Relaxed structures: HfWO4

In HfWO4, every Hf atom was replaced by Zr or Nb. Each began in the structure of HfWO4, and the atoms and the lattice relaxed within its symmetry.

HfWO4 (Cmmm), relaxed in OFR2 (VASP):
{"group": "Cmmm", "cell": {"a": 6.764, "b": 6.936, "c": 3.031}, "sites": [["Hf", "2a", 0, 0, 0], ["O", "4h", 0.2043, 0, 0.5], ["O", "4i", 0, 0.2997, 0], ["W", "2c", 0, 0.5, 0.5]]}

ZrWO4 (Cmmm), relaxed in r2SCAN (our DFT code):
{"group": "Cmmm", "cell": {"a": 6.779, "b": 6.936, "c": 3.09}, "sites": [["O", "4h", 0.207, 0, 0.5], ["O", "4i", 0, 0.3061, 0], ["W", "2c", 0, 0.5, 0.5], ["Zr", "2a", 0, 0, 0]]}

ZrWO4 (Cmmm), relaxed in PBEsol (our DFT code):
{"group": "Cmmm", "cell": {"a": 6.872, "b": 7.032, "c": 2.973}, "sites": [["O", "4h", 0.215, 0, 0.5], ["O", "4i", 0, 0.3018, 0], ["W", "2c", 0, 0.5, 0.5], ["Zr", "2a", 0, 0, 0]]}

ZrWO4 (Cmmm), relaxed in OFR2 (VASP):
{"group": "Cmmm", "cell": {"a": 6.817, "b": 6.979, "c": 3.044}, "sites": [["O", "4h", 0.2094, 0, 0.5], ["O", "4i", 0, 0.3036, 0], ["W", "2c", 0, 0.5, 0.5], ["Zr", "2a", 0, 0, 0]]}

NbWO4 (Cmmm), unstable to distortion according to a learned potential, relaxed in OFR2 (VASP):
{"group": "Cmmm", "cell": {"a": 6.997, "b": 7.052, "c": 2.766}, "sites": [["Nb", "2a", 0, 0, 0], ["O", "4h", 0.2207, 0, 0.5], ["O", "4i", 0, 0.2874, 0], ["W", "2c", 0, 0.5, 0.5]]}
